Orthorhombic Ag2ZnSnS2Te2 from first principles

Ag2ZnSnS2Te2 was modelled from Ag2ZnSnS2Te2 (Fmm2) by rearranging the Ag and Sn atoms into a pattern of space group Ama2.

Method
The geometry is from PBEsol (GPAW, 550 eV cutoff) under symmetry constraints. Values from the machine-learned potential MACE-MPA-0 follow a separate relaxation.

Computing times, on virtual CPUs of a shared Intel Xeon server
Method | k-points | One run
PBEsol (GPAW) | 4×4×4 | 5.2 min on 8 CPUs
r2SCAN (GPAW) | 4×4×4 | 9.8 min on 8 CPUs
MACE-MPA-0 | n/a | under 1 s on 1 CPU
One run is the wall time to compute the 16-atom cell from scratch, at fixed geometry with those k-points, plus any analysis of its bands, orbitals and charges, which differs between methods.

The formation energy's elemental references include the S8 molecule. The density of states is a broadened average over interpolated bands, and can be 20% or more from the value at the Fermi level itself.

Structure
data_Ag2ZnSnS2Te2
_symmetry_space_group_name_H-M 'Ama2'
_symmetry_Int_Tables_number 40
_cell_length_a 8.221
_cell_length_b 8.583
_cell_length_c 12.009
_cell_angle_alpha 90
_cell_angle_beta 90
_cell_angle_gamma 90
loop_
_atom_site_label
_atom_site_fract_x
_atom_site_fract_y
_atom_site_fract_z
S1 0.5167 0.2454 0.3598
Zn1 0.75 0.2133 0.4697
Ag1 0 0 0.7556
Sn1 0 0 0.247
Ag2 0.25 0.234 0.4603
Te1 0.25 0.0104 0.0811
Te2 0.25 0.0043 0.6115

Properties
Property | PBEsol | MACE-MPA-0
Formation energy (eV/atom) | −0.185 | −0.238
Volume per atom (Å³) | 26.48 | 28.27
Bulk modulus (GPa) | n/a | 36
Density of states within 0.4 eV of E_F (states/eV per atom) | 0.36 | n/a

It has no band gap in PBEsol.

Stability
At 0 K, MACE-MPA-0 finds no imaginary vibration at the zone centre. In PBEsol another ordering, of space group Fmm2, lies 48 meV/atom lower.